Relaxed structures: Pb2HfSnO6

In Pb2HfSnO6, every Pb atom was replaced by Ge, Sr or Cd. Each began in the structure of Pb2HfSnO6, and the atoms and the lattice relaxed within its symmetry.

Cd2HfSnO6 (P4/m), held on the lattice of Pb2HfSnO6, relaxed in PBEsol (GPAW):
{"group": "P4/m", "cell": {"a": 5.716, "c": 4.161}, "sites": [["Cd", "2e", 0, 0.5, 0], ["Hf", "1d", 0.5, 0.5, 0.5], ["O", "1a", 0, 0, 0], ["O", "1c", 0.5, 0.5, 0], ["O", "4k", 0.1707, 0.3264, 0.5], ["Sn", "1b", 0, 0, 0.5]]}
